Monoclinic Ge4S3Te from first principles

This crystal was built from Pb4S3Te (C2/m; itself made from PbS by substitution) by replacing Pb by Ge.

We optimised the atoms and lattice with plane-wave r2SCAN in our DFT code, keeping the symmetry. For comparison we relaxed it with PBEsol (our DFT code) and the machine-learned potential PET-OMAD-S.

Computing times, on virtual CPUs of a shared AMD EPYC server
Method | k-points | One run
r2SCAN (our DFT code) | 7×7×4 | 77 s on 1 CPU
r2SCAN (VASP) | 7×7×4 | not given
PBEsol (our DFT code) | 7×7×4 | 40 s on 1 CPU
rSCAN (VASP) | 7×7×4 | not given
TASK (GPAW) | 7×7×4 | not given
HSE06 (VASP) | 4×4×2 | not given
HSE03 (VASP) | 4×4×2 | not given
G0W0@r2SCAN (VASP) | 4×4×2 | not given
evGW0@r2SCAN (VASP) | 3×3×2 | not given
PET-OMAD-S | n/a | under 1 s on 1 CPU
One run is the wall time to compute the 8-atom cell from scratch, at fixed geometry with those k-points, plus any analysis of its bands, orbitals and charges, which differs between methods.

A machine-learned potential finds that this structure, once disturbed, distorts and gains at least 52 meV per atom. Spin-orbit coupling is left out of the properties listed below, though the crystal holds Te. The formation energy's elemental references include the S8 molecule.

data_Ge4S3Te
_symmetry_space_group_name_H-M 'C2/m'
_symmetry_Int_Tables_number 12
_cell_length_a 13.184
_cell_length_b 3.922
_cell_length_c 6.744
_cell_angle_alpha 90
_cell_angle_beta 98.48
_cell_angle_gamma 90
loop_
_atom_site_label
_atom_site_fract_x
_atom_site_fract_y
_atom_site_fract_z
S1 0 0.5 0.5
S2 0.7366 0 0.2368
Te1 0 0 0
Ge1 0.1194 0 0.386
Ge2 0.3577 0 0.1218

The polar vibrations of monochalcogenides of Ge, Sn or Pb are sensitive to the pseudopotential, the basis and, with a narrow gap or none, the k-mesh. Under one functional, two programs can differ on them by tens of cm⁻¹, and even on whether the cell is stable, so a difference between methods needn't come from the functional. At 0 K, PBEsol finds it unstable, with imaginary vibration at the zone centre (down to 113i cm⁻¹).

Method | Band gap (eV) | Formation energy (eV/atom) | Volume per atom (Å³) | Bulk modulus (GPa)
r2SCAN | 0.26 | −0.077 | 21.55 | n/a
PBEsol | 0.00 | −0.199 | 20.63 | 66
PET-OMAD-S | n/a | −0.196 | 20.68 | 65

The r2SCAN gap is so narrow that the bands may be crossed or inverted. The self-consistent evGW0@r2SCAN in the program VASP gives a band gap of 0.12 eV. Local-orbital LDA in the program SIESTA disagrees on the formation energy, giving −0.362 eV/atom.